Relaxed structures from a DFT study of As on Se's site in GeSe (Pnma)

They can include metastable forms and reference structures, such as a clean host or a free molecule. Learned potentials proposed many of the starting structures, and made any amorphous part.

A periodic cell (AsGe48Se47, charge +1), relaxed in r2SCAN+rVV10:
96
Lattice="-10.9665 0 9.0978 10.9665 0 9.0978 0 11.3908 9.0978" pbc="T T T"
Se -1.592 0.931 2.336
Ge -1.286 2.81 4.038
As 3.908 0.967 4.554
Ge 1.43 0.97 5.034
Ge 1.361 4.762 5.049
Ge -4.132 0.938 6.304
Se 1.641 2.863 6.737
Se 1.639 6.665 6.739
Se -1.635 0.937 6.9
Se -1.613 4.73 6.89
Ge 4.156 2.86 7.281
Ge -1.351 2.83 8.592
Ge -1.332 6.639 8.578
Se -7.116 0.962 9.017
Se 3.868 0.971 8.978
Se 3.87 4.76 9.008
Se -3.838 6.641 9.148
Se -3.857 2.842 9.152
Se 7.146 2.84 9.172
Ge -9.61 0.969 9.621
Ge 1.366 0.97 9.581
Ge 1.376 4.769 9.587
Ge 1.366 8.576 9.612
Ge -4.151 0.94 10.848
Ge -4.102 8.539 10.849
Ge 6.867 0.942 10.863
Ge -4.157 4.736 10.852
Ge 6.867 4.73 10.868
Se -9.269 2.862 11.291
Se 1.647 2.862 11.28
Se 1.655 6.662 11.296
Se 1.699 10.466 11.295
Se -1.638 0.939 11.428
Se -1.635 4.729 11.424
Se -1.596 8.527 11.431
Ge 4.148 2.865 11.87
Ge -6.826 6.645 11.875
Ge 4.153 6.673 11.881
Ge -6.774 2.798 11.958
Ge 4.182 10.519 11.969
Ge -1.338 2.832 13.12
Ge -1.331 6.619 13.122
Ge -1.308 10.427 13.133
Se 3.864 0.965 13.566
Se -7.104 4.761 13.576
Se 3.874 4.761 13.568
Se -7.103 8.558 13.561
Se 3.863 8.557 13.583
Se -3.842 2.846 13.693
Se 7.169 2.834 13.71
Se -3.837 6.639 13.701
Se 7.144 6.632 13.709
Se -3.818 10.433 13.708
Ge 1.355 0.971 14.149
Ge 1.367 4.767 14.146
Ge 1.356 8.567 14.149
Ge -4.178 0.945 15.374
Ge -4.125 4.742 15.399
Ge 6.854 4.73 15.401
Ge -4.113 8.532 15.402
Ge 6.846 8.536 15.396
Se 1.643 2.864 15.844
Se 1.64 6.664 15.84
Se 1.634 10.469 15.833
Se -1.632 0.942 15.967
Se -1.618 4.734 15.975
Se -1.61 8.53 15.987
Se 9.349 8.536 15.973
Ge 4.147 2.862 16.425
Ge -6.819 6.666 16.419
Ge 4.15 6.661 16.418
Ge -6.82 10.46 16.423
Ge 4.152 10.483 16.375
Ge -1.319 2.827 17.658
Ge -1.323 6.626 17.676
Ge -1.341 10.429 17.686
Ge 9.644 10.445 17.662
Se 3.856 4.763 18.109
Se -7.107 8.557 18.109
Se 3.868 8.569 18.096
Se -3.832 6.63 18.267
Se -3.849 10.43 18.253
Se 7.141 10.439 18.263
Ge 1.362 4.748 18.7
Ge 1.374 8.562 18.682
Ge -4.15 8.54 19.954
Se 1.643 6.661 20.386
Se 1.647 10.466 20.376
Se -1.59 4.721 20.542
Se -1.632 8.531 20.536
Ge 4.149 10.458 20.967
Ge -1.317 6.632 22.225
Ge -1.334 10.433 22.222
Se -3.84 10.434 22.792
Ge 1.359 8.568 23.247
Se 1.644 10.465 24.942

A periodic cell (AsGe48Se47, net moment 1 μB), relaxed in r2SCAN+rVV10:
96
Lattice="-10.9665 0 9.0978 10.9665 0 9.0978 0 11.3908 9.0978" pbc="T T T"
Se -1.611 0.936 2.309
Ge -1.306 2.816 4.016
As 3.882 0.972 4.585
Ge 1.419 0.969 5.045
Ge 1.361 4.782 5.047
Ge -4.139 0.933 6.29
Se 1.592 2.876 6.747
Se 1.623 6.679 6.754
Se -1.646 0.937 6.891
Se -1.63 4.727 6.88
Ge 4.093 2.856 7.247
Ge -1.361 2.831 8.584
Ge -1.342 6.632 8.573
Se -7.094 0.969 9.044
Se 3.852 0.972 8.957
Se 3.862 4.761 8.999
Se 7.125 2.836 9.142
Se -3.843 6.631 9.147
Se -3.858 2.835 9.162
Ge -9.586 0.971 9.644
Ge 1.356 0.967 9.582
Ge 1.374 4.773 9.591
Ge 1.376 8.584 9.625
Ge 6.846 0.935 10.838
Ge 6.851 4.727 10.845
Ge -4.109 8.527 10.842
Ge -4.144 0.932 10.861
Ge -4.139 4.728 10.862
Se -9.27 2.862 11.326
Se 1.642 2.859 11.281
Se 1.646 6.663 11.308
Se 1.691 10.465 11.323
Se -1.63 0.936 11.429
Se -1.621 4.733 11.424
Se -1.604 8.534 11.418
Ge 4.141 2.866 11.871
Ge -6.821 6.661 11.889
Ge 4.143 6.672 11.889
Ge -6.758 2.816 11.988
Ge 4.2 10.526 11.985
Ge -1.341 2.834 13.122
Ge -1.338 6.633 13.12
Ge -1.314 10.441 13.115
Se 3.865 0.967 13.572
Se -7.104 4.786 13.608
Se 3.867 4.752 13.574
Se 3.861 8.544 13.604
Se -7.104 8.575 13.573
Se -3.845 2.838 13.698
Se 7.149 2.829 13.694
Se -3.842 6.637 13.693
Se 7.125 6.626 13.697
Se -3.826 10.435 13.689
Ge 1.359 8.543 14.143
Ge 1.363 0.965 14.161
Ge 1.365 4.747 14.151
Ge -4.15 0.936 15.394
Ge -4.122 4.739 15.401
Ge 6.839 4.721 15.39
Ge -4.121 8.534 15.387
Ge 6.838 8.522 15.399
Se 1.627 6.646 15.848
Se 1.591 10.451 15.84
Se 1.645 2.857 15.861
Se -1.621 0.938 15.964
Se -1.618 4.739 15.968
Se -1.623 8.539 15.976
Se 9.342 8.531 15.969
Ge 4.093 10.491 16.342
Ge 4.149 2.869 16.443
Ge -6.837 6.671 16.42
Ge 4.132 6.664 16.419
Ge -6.814 10.464 16.444
Ge -1.34 2.833 17.665
Ge -1.339 6.635 17.672
Ge -1.355 10.433 17.682
Ge 9.625 10.435 17.67
Se 3.866 4.77 18.128
Se -7.1 8.559 18.13
Se 3.86 8.572 18.091
Se 7.123 10.429 18.242
Se -3.842 6.631 18.25
Se -3.854 10.428 18.259
Ge 1.378 4.742 18.725
Ge 1.373 8.552 18.691
Ge -4.142 8.529 19.957
Se 1.647 6.662 20.406
Se 1.645 10.464 20.379
Se -1.607 4.728 20.522
Se -1.624 8.533 20.527
Ge 4.144 10.466 20.967
Ge -1.338 6.631 22.219
Ge -1.346 10.43 22.226
Se -3.851 10.43 22.796
Ge 1.361 8.579 23.255
Se 1.649 10.467 24.963

A periodic cell (AsGe48Se47, net moment 1 μB), relaxed in r2SCAN+rVV10:
96
Lattice="-10.9665 0 9.0978 10.9665 0 9.0978 0 11.3908 9.0978" pbc="T T T"
Se -1.609 0.931 2.34
Ge -1.32 2.819 4.042
As 3.971 0.971 4.553
Ge 1.483 0.968 5.041
Ge 1.362 4.759 5.064
Ge -4.132 0.928 6.311
Se 1.631 2.866 6.763
Se 1.625 6.661 6.762
Se -1.632 0.935 6.887
Se -1.624 4.733 6.888
Ge 4.126 2.872 7.333
Ge -1.356 2.832 8.585
Ge -1.355 6.647 8.577
Se -7.122 0.964 9.046
Se 3.85 0.968 9.025
Se 3.856 4.771 9.044
Se -3.853 6.639 9.148
Se -3.859 2.832 9.155
Se 7.117 2.824 9.172
Ge -9.621 0.965 9.641
Ge 1.35 0.965 9.605
Ge 1.359 4.767 9.611
Ge 1.351 8.572 9.628
Ge -4.151 0.927 10.848
Ge 6.851 0.929 10.87
Ge -4.16 4.727 10.852
Ge 6.849 4.716 10.863
Ge -4.118 8.53 10.858
Se -9.301 2.864 11.322
Se 1.629 2.862 11.307
Se 1.633 6.661 11.321
Se 1.671 10.46 11.325
Se -1.641 0.93 11.431
Se -1.64 4.731 11.429
Se -1.615 8.532 11.433
Ge 4.129 2.863 11.895
Ge -6.841 6.659 11.892
Ge 4.131 6.668 11.899
Ge -6.795 2.828 11.956
Ge 4.172 10.506 11.96
Ge -1.357 2.823 13.131
Ge -1.346 6.627 13.126
Ge -1.327 10.429 13.14
Se 3.84 0.965 13.591
Se -3.87 2.867 13.645
Se -7.104 4.774 13.598
Se 3.853 4.758 13.592
Se -7.117 8.563 13.586
Se 3.864 8.553 13.601
Se 7.134 2.825 13.71
Se -3.847 6.635 13.705
Se 7.122 6.616 13.704
Se -3.838 10.427 13.708
Ge 1.328 0.963 14.181
Ge 1.348 4.76 14.167
Ge 1.361 8.567 14.164
Ge -4.445 0.929 15.224
Ge -4.136 4.726 15.393
Ge 6.843 4.719 15.406
Ge -4.122 8.525 15.404
Ge 6.83 8.522 15.389
Se -1.754 0.933 15.948
Se 1.623 2.859 15.871
Se 1.622 6.659 15.86
Se 1.632 10.459 15.859
Se -1.635 4.718 15.97
Se -1.623 8.525 15.986
Se 9.332 8.539 15.963
Ge 4.13 2.863 16.446
Ge -6.835 6.671 16.437
Ge 4.128 6.658 16.43
Ge -6.835 10.465 16.444
Ge 4.13 10.466 16.428
Ge -1.357 2.778 17.632
Ge 9.608 10.472 17.631
Ge -1.351 6.611 17.678
Ge -1.352 10.427 17.683
Se 3.847 4.766 18.129
Se -7.121 8.559 18.132
Se 3.858 8.554 18.133
Se -3.852 6.615 18.252
Se -3.856 10.423 18.251
Se 7.116 10.429 18.269
Ge 1.352 4.748 18.72
Ge 1.362 8.555 18.707
Ge -4.154 8.524 19.949
Se 1.628 6.659 20.414
Se 1.63 10.458 20.404
Se -1.613 4.722 20.534
Se -1.638 8.526 20.529
Ge 4.13 10.465 20.988
Ge -1.343 6.627 22.223
Ge -1.361 10.432 22.236
Se -3.876 10.389 22.741
Ge 1.347 8.561 23.266
Se 1.624 10.456 24.971

A periodic cell (AsGe24Se23, charge +1), relaxed in HSE06:
48
Lattice="0 -3.7969 -9.0978 0 -11.3908 0 -10.9665 0 -4.5489" pbc="T T T"
Ge -9.389 -6.461 -12.91
Se -9.311 -12.186 -11.618
Se -9.206 -8.466 -11.449
Se -9.019 -4.33 -11.197
Ge -6.881 -12.323 -10.964
Ge -6.752 -8.579 -10.708
Ge -6.07 -4.88 -10.467
Ge -1.407 -12.376 -9.603
Ge -1.384 -8.598 -9.577
Ge -1.384 -4.785 -9.635
As -7.592 -3.029 -9.627
Se -7.215 -10.526 -9.127
Se -3.86 -12.431 -9.019
Se -3.837 -8.627 -9.019
Se -7.096 -6.693 -9.005
Se -3.862 -4.798 -8.9
Ge -9.686 -10.439 -8.564
Ge -9.643 -6.604 -8.577
Ge -9.879 -2.828 -8.462
Ge -4.18 -10.529 -7.35
Ge -4.128 -6.8 -7.265
Ge -4.113 -2.85 -7.232
Se -9.353 -8.502 -6.91
Se -9.406 -12.318 -6.835
Se -1.691 -10.48 -6.802
Se -1.627 -6.692 -6.786
Se -9.422 -4.699 -6.839
Se -1.636 -2.896 -6.771
Ge -6.846 -8.455 -6.401
Ge -6.94 -4.596 -6.391
Ge -6.924 -12.241 -6.332
Ge -1.305 -12.357 -5.115
Ge -1.318 -8.587 -5.122
Ge -1.31 -4.784 -5.081
Se -7.136 -10.333 -4.662
Se -7.11 -6.512 -4.736
Se -7.067 -2.753 -4.608
Se -3.77 -12.425 -4.546
Se -3.787 -8.616 -4.526
Se -3.768 -4.829 -4.547
Ge -9.577 -6.5 -4.182
Ge -9.581 -10.373 -4.034
Ge -4.137 -10.525 -2.888
Ge -4.16 -6.726 -2.851
Ge -4.172 -2.956 -2.91
Se -1.715 -10.497 -2.195
Se -1.713 -6.687 -2.183
Se -1.752 -2.901 -2.152

A periodic cell (AsGe24Se23, net moment 1 μB), relaxed in HSE06:
48
Lattice="0 -3.7969 -9.0978 0 -11.3908 0 -10.9665 0 -4.5489" pbc="T T T"
Se -9.125 -12.323 -11.462
Se -9.193 -8.515 -11.479
Se -9.127 -4.702 -11.453
Ge -6.685 -12.323 -10.663
Ge -6.751 -8.485 -10.737
Ge -6.666 -4.653 -10.668
Ge -1.359 -12.381 -9.624
Ge -1.358 -8.578 -9.615
Ge -1.37 -4.778 -9.618
Se -7.162 -10.378 -9.081
Se -7.175 -6.605 -9.079
Se -3.811 -12.412 -8.992
Se -3.805 -8.623 -8.984
Se -3.814 -4.812 -8.98
As -7.205 -2.799 -9.04
Ge -9.66 -10.4 -8.63
Ge -9.672 -6.614 -8.628
Ge -9.65 -2.802 -8.591
Ge -4.123 -10.529 -7.303
Ge -4.096 -6.732 -7.296
Ge -4.107 -2.925 -7.29
Se -9.414 -12.289 -6.933
Se -9.371 -8.503 -6.942
Se -9.41 -4.707 -6.936
Se -1.647 -10.479 -6.722
Se -1.614 -6.673 -6.718
Se -1.624 -2.882 -6.736
Ge -6.942 -4.61 -6.461
Ge -6.94 -12.307 -6.438
Ge -6.883 -8.466 -6.387
Ge -1.321 -12.38 -5.043
Ge -1.334 -8.574 -5.04
Ge -1.298 -4.756 -5.043
Se -7.135 -10.404 -4.727
Se -7.154 -6.545 -4.749
Se -7.163 -2.783 -4.739
Se -3.802 -12.399 -4.517
Se -3.818 -8.596 -4.523
Se -3.779 -4.8 -4.531
Ge -9.552 -10.421 -4.014
Ge -9.558 -6.65 -4.034
Ge -9.589 -2.803 -3.999
Ge -4.211 -10.507 -2.863
Ge -4.196 -6.704 -2.862
Ge -4.209 -2.918 -2.866
Se -1.747 -10.485 -2.189
Se -1.735 -6.685 -2.183
Se -1.755 -2.885 -2.175

A periodic cell (AsGe24Se23, charge -1), relaxed in HSE06:
48
Lattice="0 -3.7969 -9.0978 0 -11.3908 0 -10.9665 0 -4.5489" pbc="T T T"
Se -9.254 -8.514 -11.475
Se -9.212 -12.312 -11.441
Se -9.197 -4.729 -11.448
Ge -6.808 -8.495 -10.782
Ge -6.747 -12.348 -10.713
Ge -6.718 -4.64 -10.714
Ge -1.336 -12.373 -9.595
Ge -1.339 -8.563 -9.606
Ge -1.358 -4.77 -9.595
Se -7.168 -10.388 -9.118
Se -7.161 -6.616 -9.114
Se -3.834 -4.823 -9.051
Se -3.815 -12.373 -9.046
Se -3.805 -8.598 -9.02
As -7.054 -2.806 -9.024
Ge -9.511 -2.826 -8.657
Ge -9.64 -10.43 -8.582
Ge -9.64 -6.626 -8.591
Ge -4.311 -2.915 -7.435
Ge -4.138 -10.507 -7.343
Ge -4.145 -6.711 -7.343
Se -9.342 -12.318 -6.919
Se -9.347 -8.525 -6.903
Se -9.36 -4.723 -6.926
Se -1.741 -2.877 -6.753
Se -1.666 -10.477 -6.741
Se -1.668 -6.67 -6.749
Ge -6.873 -12.292 -6.379
Ge -6.896 -4.679 -6.401
Ge -6.869 -8.496 -6.328
Ge -1.306 -12.401 -5.082
Ge -1.332 -8.565 -5.076
Ge -1.315 -4.734 -5.087
Se -7.155 -10.407 -4.654
Se -7.169 -6.589 -4.681
Se -7.151 -2.809 -4.704
Se -3.78 -12.389 -4.479
Se -3.794 -8.59 -4.485
Se -3.778 -4.799 -4.486
Ge -9.588 -10.423 -3.99
Ge -9.585 -6.647 -4.035
Ge -9.582 -2.803 -4.034
Ge -4.172 -10.507 -2.824
Ge -4.152 -6.699 -2.807
Ge -4.176 -2.905 -2.822
Se -1.699 -10.473 -2.172
Se -1.671 -6.679 -2.174
Se -1.702 -2.872 -2.174

A periodic cell (AsGe24Se23, charge +1), relaxed in DD-RSH-CAM:
48
Lattice="0 -3.7969 -9.0978 0 -11.3908 0 -10.9665 0 -4.5489" pbc="T T T"
Ge -9.426 -6.461 -12.907
Se -9.301 -12.199 -11.607
Se -9.222 -8.474 -11.458
Se -8.987 -4.348 -11.209
Ge -6.857 -12.318 -10.939
Ge -6.753 -8.566 -10.712
Ge -6.095 -4.875 -10.497
Ge -1.397 -12.382 -9.599
Ge -1.363 -8.603 -9.571
Ge -1.37 -4.784 -9.619
As -7.569 -3.017 -9.579
Se -7.213 -10.508 -9.117
Se -3.866 -12.433 -9.022
Se -3.831 -8.625 -9.015
Se -7.109 -6.687 -9.006
Se -3.863 -4.801 -8.909
Ge -9.703 -10.432 -8.57
Ge -9.668 -6.598 -8.582
Ge -9.895 -2.828 -8.468
Ge -4.183 -10.532 -7.347
Ge -4.126 -6.798 -7.26
Ge -4.114 -2.862 -7.235
Se -9.364 -8.496 -6.91
Se -9.423 -12.318 -6.838
Se -1.684 -10.486 -6.802
Se -1.61 -6.688 -6.778
Se -9.434 -4.694 -6.837
Se -1.622 -2.894 -6.771
Ge -6.923 -12.246 -6.356
Ge -6.844 -8.444 -6.407
Ge -6.942 -4.583 -6.399
Ge -1.288 -12.362 -5.113
Ge -1.304 -8.589 -5.12
Ge -1.298 -4.776 -5.078
Se -7.128 -10.34 -4.677
Se -7.109 -6.504 -4.738
Se -3.767 -12.427 -4.554
Se -3.769 -4.83 -4.553
Se -7.083 -2.741 -4.618
Se -3.786 -8.615 -4.53
Ge -9.585 -6.518 -4.181
Ge -9.576 -10.386 -4.029
Ge -4.146 -10.529 -2.892
Ge -4.183 -2.958 -2.913
Ge -4.167 -6.725 -2.848
Se -1.713 -10.501 -2.193
Se -1.703 -6.692 -2.179
Se -1.757 -2.902 -2.139

A periodic cell (AsGe24Se23, net moment 1 μB), relaxed in DD-RSH-CAM:
48
Lattice="0 -3.7969 -9.0978 0 -11.3908 0 -10.9665 0 -4.5489" pbc="T T T"
Se -9.122 -12.319 -11.463
Se -9.189 -8.517 -11.478
Se -9.123 -4.707 -11.455
Ge -6.675 -12.323 -10.659
Ge -6.738 -8.484 -10.737
Ge -6.656 -4.65 -10.664
Ge -1.348 -12.381 -9.623
Ge -1.347 -8.578 -9.614
Ge -1.359 -4.778 -9.616
Se -7.164 -10.376 -9.078
Se -7.177 -6.605 -9.076
Se -3.809 -12.413 -8.995
Se -3.803 -8.623 -8.988
Se -3.813 -4.813 -8.983
As -7.198 -2.798 -9.025
Ge -9.671 -10.402 -8.631
Ge -9.683 -6.613 -8.628
Ge -9.661 -2.803 -8.6
Ge -4.132 -10.53 -7.302
Ge -4.105 -6.734 -7.294
Ge -4.116 -2.927 -7.288
Se -9.413 -12.291 -6.931
Se -9.372 -8.504 -6.94
Se -9.407 -4.706 -6.934
Se -1.647 -10.479 -6.724
Se -1.614 -6.672 -6.721
Se -1.622 -2.881 -6.738
Ge -6.929 -4.612 -6.463
Ge -6.929 -12.304 -6.44
Ge -6.876 -8.465 -6.387
Ge -1.31 -12.379 -5.039
Ge -1.323 -8.573 -5.038
Ge -1.287 -4.755 -5.041
Se -7.138 -10.402 -4.724
Se -7.159 -6.546 -4.746
Se -7.167 -2.782 -4.74
Se -3.802 -12.4 -4.521
Se -3.817 -8.597 -4.526
Se -3.779 -4.801 -4.535
Ge -9.563 -10.421 -4.014
Ge -9.571 -6.649 -4.038
Ge -9.601 -2.807 -4.003
Ge -4.224 -10.509 -2.863
Ge -4.209 -6.705 -2.862
Ge -4.223 -2.918 -2.866
Se -1.75 -10.484 -2.191
Se -1.738 -6.685 -2.185
Se -1.76 -2.884 -2.175

A periodic cell (AsGe24Se23, charge -1), relaxed in DD-RSH-CAM:
48
Lattice="0 -3.7969 -9.0978 0 -11.3908 0 -10.9665 0 -4.5489" pbc="T T T"
Se -9.255 -8.514 -11.473
Se -9.211 -12.312 -11.438
Se -9.194 -4.73 -11.445
Ge -6.798 -8.494 -10.783
Ge -6.736 -12.343 -10.713
Ge -6.704 -4.643 -10.714
Ge -1.324 -12.373 -9.594
Ge -1.329 -8.563 -9.605
Ge -1.348 -4.77 -9.594
Se -7.169 -10.386 -9.115
Se -7.161 -6.617 -9.11
Se -3.834 -4.824 -9.055
Se -3.813 -12.373 -9.049
Se -3.805 -8.598 -9.023
As -7.054 -2.805 -9.018
Ge -9.525 -2.826 -8.655
Ge -9.653 -10.431 -8.583
Ge -9.653 -6.626 -8.593
Ge -4.322 -2.917 -7.435
Ge -4.147 -10.508 -7.342
Ge -4.153 -6.712 -7.341
Se -9.345 -12.317 -6.915
Se -9.35 -8.525 -6.9
Se -9.364 -4.723 -6.922
Se -1.665 -6.669 -6.752
Se -1.739 -2.877 -6.756
Se -1.664 -10.477 -6.744
Ge -6.865 -12.291 -6.381
Ge -6.889 -4.677 -6.404
Ge -6.861 -8.495 -6.329
Ge -1.294 -12.401 -5.081
Ge -1.321 -8.564 -5.075
Ge -1.303 -4.734 -5.086
Se -7.156 -10.407 -4.652
Se -7.171 -6.587 -4.679
Se -7.151 -2.809 -4.702
Se -3.778 -12.39 -4.482
Se -3.794 -8.59 -4.489
Se -3.776 -4.8 -4.489
Ge -9.598 -10.424 -3.99
Ge -9.597 -6.646 -4.037
Ge -9.592 -2.804 -4.036
Ge -4.182 -10.508 -2.824
Ge -4.162 -6.699 -2.807
Ge -4.186 -2.907 -2.822
Se -1.7 -10.473 -2.173
Se -1.67 -6.68 -2.176
Se -1.702 -2.871 -2.177
